Relaxed structures from a DFT study of In on Te's site in TeO2 (P41212)

They can include metastable forms and reference structures, such as a clean host or a free molecule. Learned potentials proposed many of the starting structures, and made any amorphous part.

A periodic cell (InO32Te15, charge -3), relaxed in r2SCAN:
48
Lattice="-9.6885 0 0 0 -9.6885 0 -4.8443 -4.8443 7.7035" pbc="T T T"
Te -4.782 -9.497 0.002
Te -4.685 -4.685 0.001
In -0.133 -0.134 0.002
O -7.732 -1.269 0.435
O -8.049 -6.127 0.537
O -3.082 -5.955 0.492
O -3.216 -1.106 0.588
O -4.202 -8.329 1.379
O -8.924 -3.643 1.39
O -4.085 -3.571 1.397
O -9.012 -8.462 1.71
Te -2.515 -7.138 1.85
Te -7.359 -2.311 1.904
Te -2.531 -2.202 1.942
Te -7.571 -7.309 1.969
O -6.093 -10.31 2.445
O -10.799 -5.566 2.387
O -6.058 -5.418 2.36
O -11.162 -10.286 2.687
O -8.592 -11.431 3.222
O -3.773 -11.498 3.326
O -3.564 -6.513 3.267
O -8.41 -6.51 3.504
Te -4.968 -4.96 3.791
Te -9.805 -9.811 3.913
Te -4.966 -9.81 3.851
Te -9.782 -4.939 3.85
O -11.353 -3.566 4.2
O -6.653 -8.615 4.377
O -11.356 -8.406 4.437
O -6.586 -3.746 4.482
O -5.443 -6.316 5.019
O -10.263 -10.9 5.346
O -5.466 -10.935 5.259
O -10.409 -5.954 5.316
Te -12.153 -12.416 5.734
Te -7.155 -12.201 5.801
Te -7.048 -7.374 5.762
Te -11.981 -7.358 5.855
O -13.305 -4.171 5.994
O -13.173 -9.045 6.325
O -8.416 -8.93 6.308
O -8.487 -4.078 6.315
O -5.951 -8.059 7.117
O -10.971 -12.892 7.167
O -10.798 -7.926 7.212
O -6.112 -12.575 7.268
Te -14.342 -9.625 7.702

A periodic cell (InO32Te15, charge -1), relaxed in r2SCAN:
48
Lattice="-9.6885 0 0 0 -9.6885 0 -4.8443 -4.8443 7.7035" pbc="T T T"
In -9.551 -9.543 0.018
Te -9.539 -4.762 0.013
Te -4.695 -4.695 0.002
O -3.047 -1.134 0.442
O -8.03 -6.062 0.542
O -8.068 -1.3 0.451
O -3.13 -5.993 0.568
O -4.197 -8.425 1.396
O -4.156 -3.517 1.371
O -9.001 -3.67 1.458
O -8.985 -8.413 1.659
Te -7.446 -2.327 1.889
Te -2.531 -2.264 1.867
Te -7.515 -7.224 1.973
Te -2.584 -7.141 1.964
O -10.833 -10.328 2.236
O -10.912 -5.578 2.426
O -6.169 -10.353 2.455
O -6.082 -5.507 2.52
O -8.554 -11.489 3.314
O -3.642 -11.376 3.274
O -3.682 -6.602 3.401
O -8.484 -6.556 3.461
Te -9.787 -9.835 3.79
Te -5.008 -9.852 3.85
Te -9.83 -4.984 3.856
Te -4.988 -4.943 3.917
O -11.446 -8.526 4.304
O -11.421 -3.66 4.252
O -6.542 -8.496 4.425
O -6.644 -3.712 4.395
O -5.505 -11.016 5.245
O -10.365 -10.937 5.175
O -10.415 -6.075 5.282
O -5.493 -6.007 5.45
Te -12.084 -12.371 5.735
Te -11.985 -7.429 5.742
Te -7.171 -12.288 5.816
Te -7.111 -7.379 5.832
O -13.279 -4.145 6.064
O -8.518 -4.153 6.247
O -13.273 -9.039 6.305
O -8.369 -9.007 6.33
O -10.842 -7.977 7.141
O -10.915 -12.882 7.163
O -6.15 -12.911 7.259
O -5.984 -7.898 7.259
Te -9.608 -14.385 7.691

A periodic cell (InO32Te15, charge +1), relaxed in r2SCAN:
48
Lattice="-9.6885 0 0 0 -9.6885 0 -4.8443 -4.8443 7.7035" pbc="T T T"
In -9.633 -9.634 0.004
Te -9.477 -4.738 0.014
O -3.278 -1.347 0.402
O -8.005 -1.211 0.365
O -3.153 -5.973 0.518
O -8.118 -6.206 0.716
O -4.169 -8.441 1.395
O -4.337 -3.665 1.406
O -8.914 -3.615 1.431
Te -2.741 -2.452 1.827
Te -7.421 -2.223 1.827
Te -2.605 -7.108 1.93
O -1.315 -10.436 1.986
O -9.088 -8.795 2.158
Te -7.365 -7.101 2.211
O -6.172 -10.307 2.447
O -10.921 -5.524 2.418
O -6.127 -5.613 2.65
O -8.582 -11.297 3.225
O -3.724 -11.461 3.287
Te -9.954 -9.884 3.423
O -3.68 -6.612 3.405
O -8.525 -6.554 3.579
Te -5.003 -9.866 3.861
Te -9.859 -4.92 3.851
Te -4.957 -4.938 4.03
O -11.124 -8.394 4.086
O -11.421 -3.576 4.252
O -6.495 -8.4 4.396
O -6.586 -3.706 4.415
O -10.331 -10.713 5.014
O -5.539 -10.97 5.285
O -10.485 -5.969 5.306
O -5.409 -5.935 5.59
Te -11.873 -7.458 5.659
Te -12.087 -12.33 5.758
Te -7.136 -12.331 5.873
Te -7.12 -7.398 5.885
O -13.307 -4.043 6.109
O -13.128 -9.108 6.33
O -8.331 -9.014 6.288
O -8.438 -4.212 6.282
O -10.816 -12.777 7.095
O -10.745 -7.942 7.065
O -6.1 -12.903 7.336
O -5.95 -7.947 7.258
Te -9.551 -9.598 7.601
Te -9.626 -14.371 7.679

A periodic cell (InO32Te15, charge -2, atomic moments summing to 0.7 μB), relaxed in r2SCAN:
48
Lattice="-9.6885 0 0 0 -9.6885 0 -4.8443 -4.8443 7.7035" pbc="T T T"
In -9.648 -9.647 0.003
Te -9.544 -4.757 0.007
Te -4.701 -4.699 0.002
O -8.068 -6.098 0.53
O -3.113 -5.985 0.532
O -7.876 -1.269 0.456
O -3.109 -1.127 0.525
O -4.199 -8.393 1.389
O -8.979 -3.642 1.419
O -4.145 -3.548 1.384
O -9.008 -8.451 1.668
Te -2.557 -7.152 1.907
Te -7.392 -2.319 1.901
Te -2.541 -2.249 1.922
Te -7.557 -7.272 1.953
O -6.116 -10.343 2.445
O -10.874 -5.572 2.41
O -6.091 -5.463 2.41
O -11.008 -10.345 2.503
O -8.555 -11.455 3.283
O -3.72 -11.455 3.32
O -3.645 -6.582 3.324
O -8.462 -6.546 3.467
Te -4.998 -4.957 3.827
Te -9.799 -9.843 3.878
Te -4.989 -9.833 3.855
Te -9.815 -4.972 3.852
O -11.393 -3.624 4.239
O -6.614 -8.569 4.389
O -11.429 -8.493 4.382
O -6.613 -3.716 4.425
O -5.5 -6.171 5.197
O -5.497 -10.966 5.26
O -10.308 -10.94 5.291
O -10.414 -6.035 5.292
Te -12.119 -12.403 5.75
Te -7.165 -12.238 5.803
Te -11.997 -7.402 5.798
Te -7.096 -7.384 5.782
O -13.3 -4.163 6.037
O -13.243 -9.041 6.315
O -8.397 -8.987 6.322
O -8.492 -4.133 6.285
O -10.947 -12.911 7.175
O -10.833 -7.959 7.175
O -5.976 -7.952 7.182
O -6.118 -12.721 7.252
Te -9.604 -14.386 7.699

A periodic cell (InO32Te15, atomic moments summing to 0.9 μB), relaxed in r2SCAN:
48
Lattice="-9.6885 0 0 0 -9.6885 0 -4.8443 -4.8443 7.7035" pbc="T T T"
Te -9.527 -4.78 0.005
O -8.043 -1.277 0.391
O -3.136 -1.204 0.458
O -8.108 -6.182 0.622
O -3.14 -5.985 0.56
O -4.203 -8.433 1.401
O -8.965 -3.677 1.433
O -4.193 -3.562 1.413
O -8.953 -8.603 1.827
Te -7.453 -2.301 1.85
Te -2.573 -2.309 1.881
Te -2.602 -7.137 1.964
Te -7.465 -7.233 2.071
O -10.904 -10.306 2.163
O -10.905 -5.586 2.422
O -6.153 -10.362 2.462
O -6.175 -5.584 2.615
O -8.603 -11.427 3.239
O -3.628 -11.418 3.338
O -3.71 -6.592 3.393
O -8.535 -6.648 3.52
Te -9.817 -9.792 3.639
Te -9.811 -5.013 3.845
Te -5.003 -9.853 3.859
Te -5.003 -4.947 3.945
O -11.408 -8.453 4.232
O -11.393 -3.648 4.203
O -6.52 -8.439 4.398
O -6.623 -3.682 4.407
O -10.511 -10.876 5.082
O -5.533 -10.972 5.277
O -10.452 -6.029 5.302
O -5.443 -5.943 5.534
Te -11.968 -12.316 5.673
Te -11.968 -7.434 5.732
Te -7.159 -12.282 5.845
Te -7.101 -7.385 5.854
O -13.315 -3.97 6.016
O -13.197 -9.112 6.322
O -8.353 -9.001 6.324
O -8.461 -4.186 6.272
O -10.858 -12.847 7.102
O -10.804 -7.96 7.12
O -5.96 -7.94 7.246
O -6.123 -12.879 7.293
In -14.371 -14.357 7.699
Te -9.592 -14.397 7.691
Te -9.532 -9.542 7.693

A periodic cell (InO32Te15, charge -5), relaxed in r2SCAN:
48
Lattice="-9.6885 0 0 0 -9.6885 0 -4.8443 -4.8443 7.7035" pbc="T T T"
Te -4.856 -9.53 0.036
In -0.131 -0.13 0.002
O -3.105 -5.978 0.444
O -7.736 -1.287 0.425
O -8.053 -6.188 0.523
O -3.218 -1.163 0.6
O -8.893 -3.686 1.346
O -4.175 -8.375 1.407
O -4.057 -3.616 1.412
O -8.993 -8.483 1.736
Te -2.45 -7.127 1.828
Te -7.352 -2.353 1.896
Te -7.539 -7.328 1.974
Te -2.507 -2.229 1.95
O -10.764 -5.557 2.398
O -6.042 -5.414 2.35
O -6.081 -10.337 2.457
O -11.14 -10.293 2.699
O -8.592 -11.437 3.207
O -3.544 -6.477 3.243
O -3.745 -11.503 3.339
O -8.379 -6.487 3.493
Te -4.937 -4.946 3.774
Te -9.794 -9.783 3.931
Te -4.947 -9.792 3.851
Te -9.716 -4.872 3.853
O -11.331 -3.534 4.213
O -6.657 -8.588 4.364
O -11.323 -8.387 4.459
O -6.593 -3.748 4.497
O -5.447 -6.294 5.006
O -5.493 -10.925 5.246
O -10.403 -5.919 5.308
O -10.259 -10.886 5.356
Te -12.173 -12.384 5.732
Te -7.197 -12.196 5.807
Te -7.071 -7.35 5.754
Te -11.974 -7.293 5.875
O -13.328 -4.149 5.969
O -13.22 -9.019 6.296
O -8.46 -8.9 6.29
O -8.53 -4.048 6.359
O -6.005 -8.061 7.105
O -11.032 -12.897 7.182
O -6.131 -12.579 7.278
O -10.823 -7.948 7.257
Te -14.374 -9.7 7.669
Te -9.546 -9.545 7.702

A periodic cell (InO32Te15, charge -4, atomic moments summing to 0.7 μB), relaxed in r2SCAN:
48
Lattice="-9.6885 0 0 0 -9.6885 0 -4.8443 -4.8443 7.7035" pbc="T T T"
Te -4.823 -9.523 0.014
Te -4.698 -4.697 0
In -0.136 -0.136 0.002
O -7.735 -1.282 0.428
O -8.062 -6.163 0.536
O -3.099 -5.966 0.476
O -3.216 -1.138 0.588
O -4.191 -8.357 1.387
O -8.909 -3.666 1.37
O -4.082 -3.592 1.403
O -9.01 -8.48 1.728
Te -2.491 -7.139 1.843
Te -7.359 -2.334 1.9
Te -2.525 -2.22 1.943
Te -7.564 -7.325 1.974
O -10.786 -5.565 2.394
O -6.055 -5.424 2.357
O -6.091 -10.323 2.451
O -11.151 -10.297 2.686
O -8.595 -11.437 3.216
O -3.762 -11.502 3.331
O -3.562 -6.504 3.26
O -8.399 -6.505 3.502
Te -4.959 -4.96 3.785
Te -9.806 -9.802 3.92
Te -4.96 -9.804 3.851
Te -9.754 -4.91 3.853
O -11.348 -3.554 4.204
O -6.656 -8.606 4.372
O -11.35 -8.405 4.443
O -6.593 -3.75 4.489
O -5.452 -6.306 5.019
O -10.27 -10.897 5.349
O -5.478 -10.934 5.252
O -10.41 -5.941 5.313
Te -12.17 -12.408 5.731
Te -7.178 -12.201 5.805
Te -7.064 -7.369 5.76
Te -11.986 -7.335 5.861
O -13.324 -4.167 5.977
O -13.203 -9.035 6.318
O -8.437 -8.926 6.301
O -8.51 -4.062 6.336
O -5.983 -8.06 7.117
O -11.009 -12.905 7.17
O -10.812 -7.942 7.227
O -6.125 -12.579 7.276
Te -14.369 -9.667 7.692

A periodic cell (InO32Te15, charge +1), relaxed in r2SCAN:
48
Lattice="-9.6885 0 0 0 -9.6885 0 -4.8443 -4.8443 7.7035" pbc="T T T"
Te -9.5 -4.764 0.014
Te -4.706 -4.684 0.095
O -8.028 -1.272 0.346
O -3.078 -1.075 0.47
O -7.917 -5.996 0.576
O -3.025 -5.904 0.579
O -4.228 -8.245 1.341
O -9.006 -3.607 1.427
O -4.12 -3.509 1.434
O -8.869 -8.484 1.529
Te -7.455 -2.283 1.835
Te -7.47 -7.264 1.914
Te -2.493 -2.232 1.851
Te -2.566 -7.013 2.004
O -10.852 -10.271 2.272
O -6.101 -10.361 2.411
O -10.785 -5.614 2.383
O -5.866 -5.479 2.633
O -8.526 -11.428 3.286
O -3.564 -11.372 3.318
O -8.418 -6.616 3.421
O -3.518 -6.255 3.558
Te -9.766 -9.798 3.731
Te -4.987 -9.841 3.835
Te -9.718 -5.011 3.837
O -11.294 -3.594 4.091
Te -4.999 -5.085 4.197
O -11.405 -8.531 4.34
O -6.568 -8.548 4.409
O -6.417 -3.725 4.444
O -10.344 -10.948 5.175
O -5.432 -10.994 5.258
O -10.347 -6.054 5.272
O -3.882 -4.192 5.427
Te -11.886 -12.172 5.483
O -5.491 -6.128 5.656
Te -11.922 -7.437 5.787
Te -7.036 -12.262 5.854
Te -7.227 -7.551 5.865
O -8.451 -9.111 6.3
O -13.229 -9.006 6.314
O -8.453 -4.046 6.255
O -11.112 -13.036 6.986
O -10.774 -7.962 7.197
O -6.002 -12.864 7.296
O -6.101 -8.074 7.276
In -14.284 -14.391 7.51
Te -9.538 -14.326 7.695

A periodic cell (InO32Te15, atomic moments summing to 0.9 μB), relaxed in r2SCAN:
48
Lattice="-9.6885 0 0 0 -9.6885 0 -4.8443 -4.8443 7.7035" pbc="T T T"
O -8.038 -1.28 0.368
O -3.131 -5.977 0.54
O -3.132 -1.155 0.469
O -8.093 -6.119 0.587
O -4.229 -8.389 1.387
O -8.992 -3.647 1.429
O -4.174 -3.54 1.403
O -8.902 -8.565 1.724
Te -7.46 -2.292 1.846
Te -2.604 -7.121 1.949
Te -2.555 -2.268 1.882
Te -7.488 -7.208 2.019
O -10.912 -10.289 2.228
O -6.143 -10.356 2.443
O -10.908 -5.566 2.402
O -6.145 -5.594 2.594
O -8.594 -11.42 3.242
O -3.627 -11.41 3.345
O -3.686 -6.571 3.399
O -8.542 -6.63 3.48
Te -9.816 -9.784 3.701
Te -5.006 -9.837 3.848
Te -9.819 -4.991 3.829
Te -4.991 -4.937 3.939
O -11.38 -3.599 4.17
O -11.434 -8.487 4.276
O -6.534 -8.429 4.376
O -6.61 -3.682 4.406
O -10.435 -10.894 5.128
O -5.534 -10.947 5.272
O -10.456 -6.019 5.276
O -5.441 -5.949 5.512
Te -11.987 -12.28 5.641
Te -11.982 -7.421 5.743
Te -7.158 -12.275 5.839
Te -7.111 -7.371 5.831
O -13.356 -3.967 5.896
O -13.216 -9.076 6.316
O -8.358 -8.982 6.311
O -8.486 -4.148 6.264
O -10.938 -12.895 7.089
O -10.805 -7.94 7.126
O -5.97 -7.917 7.227
O -6.12 -12.88 7.281
In -14.325 -14.335 7.626
Te -9.598 -14.38 7.689
Te -14.387 -9.595 7.701
Te -9.533 -9.515 7.691

A periodic cell (InO32Te15, charge -1), relaxed in r2SCAN:
48
Lattice="-9.6885 0 0 0 -9.6885 0 -4.8443 -4.8443 7.7035" pbc="T T T"
Te -9.534 -4.747 0.013
Te -4.686 -4.686 0.001
O -3.107 -5.993 0.545
O -8.064 -1.282 0.454
O -3.06 -1.124 0.465
O -8.028 -6.055 0.554
O -4.188 -8.411 1.393
O -4.135 -3.529 1.381
O -9.003 -3.651 1.456
O -8.985 -8.393 1.686
Te -2.569 -7.139 1.946
Te -7.444 -2.316 1.893
Te -2.522 -2.247 1.884
Te -7.49 -7.203 1.985
O -10.866 -10.317 2.304
O -10.895 -5.574 2.425
O -6.154 -10.35 2.451
O -6.081 -5.498 2.495
O -8.548 -11.471 3.317
O -3.651 -11.391 3.292
O -3.672 -6.591 3.376
O -8.454 -6.542 3.48
Te -9.787 -9.814 3.813
Te -5.001 -9.845 3.851
Te -9.814 -4.97 3.851
Te -4.973 -4.944 3.892
O -11.383 -3.606 4.223
O -11.434 -8.514 4.328
O -6.545 -8.493 4.411
O -6.626 -3.7 4.387
O -10.343 -10.921 5.211
O -5.505 -10.996 5.254
O -10.418 -6.048 5.28
O -5.473 -6.019 5.404
Te -12.047 -12.332 5.718
Te -7.159 -12.286 5.812
Te -11.98 -7.413 5.759
Te -7.093 -7.365 5.82
O -13.236 -4.14 6.017
O -8.493 -4.157 6.248
O -13.254 -9.031 6.312
O -8.372 -8.981 6.324
O -10.899 -12.87 7.148
O -10.835 -7.95 7.16
O -5.969 -7.904 7.238
O -6.125 -12.905 7.25
Te -9.591 -14.378 7.69
In -14.312 -14.312 7.702

A periodic cell (InO32Te15, charge -1), relaxed in r2SCAN:
48
Lattice="-9.6885 0 0 0 -9.6885 0 -4.8443 -4.8443 7.7035" pbc="T T T"
Te -9.534 -4.793 -0.001
O -8.081 -1.347 0.423
O -8.047 -6.123 0.526
O -3.142 -6.047 0.536
O -3.058 -1.175 0.454
O -4.192 -8.468 1.399
O -4.168 -3.576 1.372
O -8.988 -3.722 1.457
O -8.994 -8.515 1.583
Te -7.549 -7.303 1.947
Te -2.59 -7.169 1.948
Te -7.454 -2.345 1.878
Te -2.543 -2.301 1.887
O -10.915 -10.382 2.333
O -10.946 -5.576 2.41
O -6.194 -10.361 2.455
O -6.136 -5.578 2.556
O -8.572 -11.517 3.299
O -3.7 -11.452 3.277
O -8.566 -6.662 3.416
O -3.693 -6.633 3.384
Te -9.793 -9.853 3.787
Te -5.01 -9.874 3.838
Te -9.817 -5.02 3.818
Te -4.996 -4.969 3.892
O -11.326 -3.591 4.203
O -11.439 -8.541 4.306
O -6.508 -8.478 4.416
O -6.633 -3.71 4.372
O -10.31 -10.915 5.234
O -5.526 -11.006 5.251
O -10.441 -6.068 5.261
O -5.467 -5.973 5.49
Te -12.019 -12.353 5.706
Te -11.982 -7.443 5.738
Te -7.171 -12.306 5.803
Te -7.096 -7.397 5.839
O -13.185 -4.169 5.969
O -8.479 -4.198 6.248
O -13.245 -9.072 6.311
O -8.337 -9.021 6.327
O -10.875 -12.892 7.141
O -10.81 -7.98 7.118
O -6.113 -12.92 7.223
O -5.958 -7.913 7.249
In -14.35 -14.417 7.569
Te -9.59 -14.419 7.679
Te -9.539 -9.563 7.678

A periodic cell (InO32Te15, charge -4, atomic moments summing to 0.7 μB), relaxed in r2SCAN:
48
Lattice="-9.6885 0 0 0 -9.6885 0 -4.8443 -4.8443 7.7035" pbc="T T T"
Te -9.584 -4.766 0.073
Te -4.681 -4.721 0.145
O -3.51 -1.456 0.316
O -3.13 -6.104 0.525
O -8.043 -1.28 0.498
O -8.038 -6.015 0.577
O -1.348 -10.124 1.228
O -4.097 -8.559 1.426
O -8.959 -8.397 1.539
O -9.015 -3.654 1.483
O -4.089 -3.7 1.567
Te -2.348 -1.974 1.766
Te -7.418 -2.306 1.928
Te -7.538 -7.274 1.97
Te -2.534 -7.2 1.955
O -10.903 -5.514 2.444
O -6.196 -10.319 2.504
O -6.086 -5.492 2.62
O -3.577 -11.116 3.162
O -8.533 -11.58 3.377
O -8.524 -6.583 3.433
O -3.643 -6.598 3.373
Te -4.945 -9.746 3.816
Te -10.018 -10.076 3.918
Te -9.786 -4.963 3.876
Te -4.942 -4.886 3.942
O -11.572 -8.594 4.433
O -11.265 -3.559 4.355
O -6.572 -3.625 4.417
O -6.581 -8.457 4.49
O -5.428 -10.933 5.207
O -10.429 -6.111 5.242
O -5.45 -5.913 5.501
O -10.148 -10.95 5.634
Te -11.982 -12.248 5.802
Te -7.152 -12.166 5.812
Te -12.024 -7.411 5.821
Te -7.205 -7.383 5.887
O -13.194 -4.044 6.077
O -8.541 -4.059 6.3
O -13.327 -8.982 6.38
O -8.34 -8.957 6.48
O -6.061 -12.733 7.204
O -10.872 -7.972 7.21
O -10.998 -12.787 7.339
O -6.019 -7.847 7.286
In -14.435 -14.408 7.591
Te -9.687 -14.43 7.676

A periodic cell (InO32Te15, charge -3), relaxed in r2SCAN:
48
Lattice="-9.6885 0 0 0 -9.6885 0 -4.8443 -4.8443 7.7035" pbc="T T T"
Te -9.566 -4.747 0.069
Te -4.679 -4.709 0.148
O -3.506 -1.427 0.327
O -3.127 -6.104 0.542
O -8.042 -1.282 0.493
O -8.028 -5.993 0.584
O -1.356 -10.093 1.244
O -4.109 -8.536 1.437
O -8.972 -8.379 1.524
O -9.027 -3.642 1.492
O -4.091 -3.685 1.565
Te -2.342 -1.954 1.786
Te -7.425 -2.303 1.921
Te -7.552 -7.267 1.969
Te -2.549 -7.18 1.976
O -6.188 -10.301 2.464
O -10.928 -5.537 2.455
O -6.104 -5.501 2.621
O -3.599 -11.126 3.168
O -8.523 -11.562 3.372
O -8.548 -6.598 3.439
O -3.67 -6.615 3.378
Te -4.968 -9.758 3.811
Te -10.025 -10.085 3.908
Te -9.794 -4.986 3.873
Te -4.964 -4.9 3.943
O -11.566 -8.576 4.429
O -11.26 -3.574 4.351
O -6.599 -3.643 4.411
O -6.585 -8.48 4.489
O -5.451 -10.952 5.191
O -10.407 -6.092 5.28
O -5.453 -5.925 5.5
O -10.151 -10.964 5.62
Te -11.977 -12.267 5.798
Te -7.141 -12.174 5.797
Te -12.016 -7.416 5.828
Te -7.195 -7.401 5.892
O -13.183 -4.066 6.076
O -8.511 -4.07 6.296
O -13.312 -8.994 6.37
O -8.327 -8.97 6.483
O -6.054 -12.727 7.183
O -10.861 -7.968 7.208
O -10.97 -12.791 7.333
O -5.998 -7.852 7.288
In -14.434 -14.41 7.59
Te -9.635 -14.389 7.682

A periodic cell (InO32Te15, charge -2, atomic moments summing to 0.7 μB), relaxed in r2SCAN:
48
Lattice="-9.6885 0 0 0 -9.6885 0 -4.8443 -4.8443 7.7035" pbc="T T T"
Te -9.558 -4.736 0.053
Te -4.726 -4.684 0.089
O -3.397 -1.359 0.25
O -7.996 -1.276 0.476
O -8.069 -6.033 0.586
O -3.151 -6.049 0.565
O -4.122 -8.512 1.424
O -1.208 -10.34 1.492
O -9.034 -3.631 1.484
O -4.201 -3.614 1.513
O -8.985 -8.426 1.618
Te -2.434 -2.137 1.696
Te -7.434 -2.302 1.926
Te -7.567 -7.255 1.995
Te -2.585 -7.147 1.984
O -6.106 -10.365 2.454
O -10.961 -5.523 2.471
O -6.129 -5.515 2.605
O -3.448 -11.142 3.182
O -8.537 -11.463 3.356
O -3.706 -6.613 3.4
O -8.57 -6.589 3.463
Te -4.924 -9.82 3.824
Te -9.85 -9.864 3.929
Te -9.831 -4.953 3.877
Te -4.997 -4.92 3.939
O -11.312 -3.538 4.321
O -11.465 -8.483 4.42
O -6.645 -3.683 4.416
O -6.559 -8.528 4.463
O -5.405 -11.031 5.186
O -10.437 -6.013 5.323
O -10.202 -10.869 5.478
O -5.465 -5.954 5.494
Te -12.054 -12.304 5.801
Te -7.144 -12.229 5.825
Te -12.017 -7.373 5.834
Te -7.16 -7.391 5.833
O -13.212 -4.098 6.132
O -8.538 -4.059 6.271
O -13.279 -9.002 6.362
O -8.355 -8.951 6.451
O -6.095 -12.828 7.232
O -10.858 -7.932 7.21
O -10.932 -12.761 7.274
O -6.003 -7.861 7.259
In -14.456 -14.457 7.692
Te -9.651 -14.359 7.675

A periodic cell (InO32Te15, charge -5), relaxed in r2SCAN:
48
Lattice="-9.6885 0 0 0 -9.6885 0 -4.8443 -4.8443 7.7035" pbc="T T T"
Te -9.604 -4.798 0.07
Te -4.689 -4.721 0.139
O -3.511 -1.473 0.317
O -3.138 -6.106 0.508
O -8.048 -1.284 0.494
O -8.053 -6.047 0.563
O -1.331 -10.152 1.228
O -4.095 -8.578 1.428
O -9.003 -3.677 1.469
O -8.948 -8.415 1.553
O -4.091 -3.711 1.571
Te -2.348 -1.996 1.756
Te -2.521 -7.206 1.937
Te -7.408 -2.315 1.926
Te -7.525 -7.288 1.97
O -10.878 -5.512 2.441
O -6.2 -10.329 2.538
O -6.071 -5.48 2.608
O -3.562 -11.114 3.165
O -8.547 -11.598 3.369
O -8.498 -6.573 3.428
O -3.622 -6.588 3.367
Te -4.922 -9.735 3.823
Te -10.011 -10.072 3.927
Te -9.77 -4.944 3.883
Te -4.925 -4.87 3.93
O -11.57 -8.602 4.444
O -11.265 -3.55 4.359
O -6.549 -3.606 4.413
O -6.579 -8.431 4.49
O -5.42 -10.911 5.226
O -10.437 -6.121 5.221
O -5.454 -5.896 5.492
O -10.136 -10.942 5.648
Te -11.99 -12.232 5.805
Te -7.159 -12.158 5.818
Te -12.033 -7.401 5.821
Te -7.217 -7.359 5.882
O -13.209 -4.023 6.077
O -8.563 -4.051 6.305
O -13.344 -8.961 6.389
O -8.355 -8.941 6.475
O -6.07 -12.742 7.218
O -10.884 -7.974 7.22
O -11.02 -12.791 7.34
O -6.042 -7.832 7.282
In -14.438 -14.41 7.592
Te -9.718 -14.46 7.681

A periodic cell (InO64Te31, charge -3), relaxed in r2SCAN:
96
Lattice="0 9.6885 -7.7035 9.6885 0 -7.7035 -9.6885 0 -7.7035" pbc="T T T"
O 1.203 7.79 -19.698
Te -0.295 9.305 -19.258
O -1.63 6.084 -18.674
O 4.176 8.409 -17.848
O -0.518 8.434 -17.507
Te 2.571 7.097 -17.302
Te -2.167 7.186 -17.243
O -3.52 5.548 -16.813
O 1.227 5.543 -16.797
O -5.935 6.652 -15.965
O 3.661 6.574 -15.853
O -1.186 6.556 -15.77
Te -4.672 5.012 -15.438
Te 0.185 4.939 -15.342
Te 4.977 4.971 -15.324
O 6.126 8.244 -15.11
O -3.102 3.666 -14.929
O 1.769 3.703 -14.907
O -8.044 8.445 -14.886
O 1.708 8.5 -14.826
O -3.027 8.552 -14.85
O 8.265 9.304 -14.193
O -4.146 6.114 -14.016
O 0.671 1.407 -13.902
O 5.597 5.959 -13.9
O 0.717 6.066 -13.923
Te 7.317 7.751 -13.657
Te -2.516 2.522 -13.548
Te 2.159 2.461 -13.497
Te -7.433 7.376 -13.493
Te -2.535 7.41 -13.432
Te 2.297 7.426 -13.403
O -6.124 4.166 -12.952
O -1.239 4.175 -12.971
O 3.607 4.287 -13.023
O -6.175 9.029 -12.96
O 3.59 9.055 -13.009
O -1.293 8.946 -12.798
O -3.666 3.067 -12.159
O 6.138 8.284 -12.242
O 5.986 3.126 -12.116
O -3.763 7.91 -12.088
O 1.236 3.225 -12.008
O 1.186 7.967 -11.975
Te 4.733 4.788 -11.651
Te -0.104 4.709 -11.562
Te -5.007 9.541 -11.569
Te 4.745 9.651 -11.634
Te -4.953 4.656 -11.548
Te 9.54 4.729 -11.548
Te -0.15 9.612 -11.43
O -1.823 1.114 -11.06
O 3.1 6.08 -11.056
O 3.151 1.182 -10.996
O -6.548 5.95 -10.971
O -1.723 6.068 -10.992
O -5.404 3.533 -10.151
O -0.679 3.591 -10.159
O 8.985 3.598 -10.152
O 4.156 3.667 -10.215
O 4.209 8.489 -10.229
O -0.662 8.602 -9.915
Te -7.214 2.181 -9.668
Te -2.28 2.271 -9.659
Te 7.348 2.329 -9.645
Te 2.612 2.372 -9.64
Te -2.378 7.113 -9.572
Te 2.608 7.215 -9.641
O 6.065 0.675 -9.191
O -3.554 0.679 -9.084
O -3.583 5.558 -9.074
O 1.266 5.603 -9.079
O 1.43 0.721 -8.952
O -6.054 1.612 -8.259
O -1.115 1.754 -8.27
O 8.447 1.784 -8.27
O 3.783 1.965 -8.227
O -1.207 6.644 -8.163
In -9.601 0.139 -7.789
Te 4.919 0.148 -7.782
Te -4.703 0.135 -7.704
Te 0.18 0.17 -7.692
Te 0.13 5.004 -7.706
O -3.074 3.623 -7.253
O 1.703 3.718 -7.18
O 5.607 1.168 -6.341
O -4.188 1.266 -6.292
O 0.651 1.309 -6.24
O 0.626 6.077 -6.245
Te -2.553 2.568 -5.787
Te 2.26 2.569 -5.774
O -1.288 4.184 -5.251
O 1.145 3.106 -4.357
O 3.095 1.257 -3.492
O -1.773 1.216 -3.371
O 1.294 0.685 -1.688
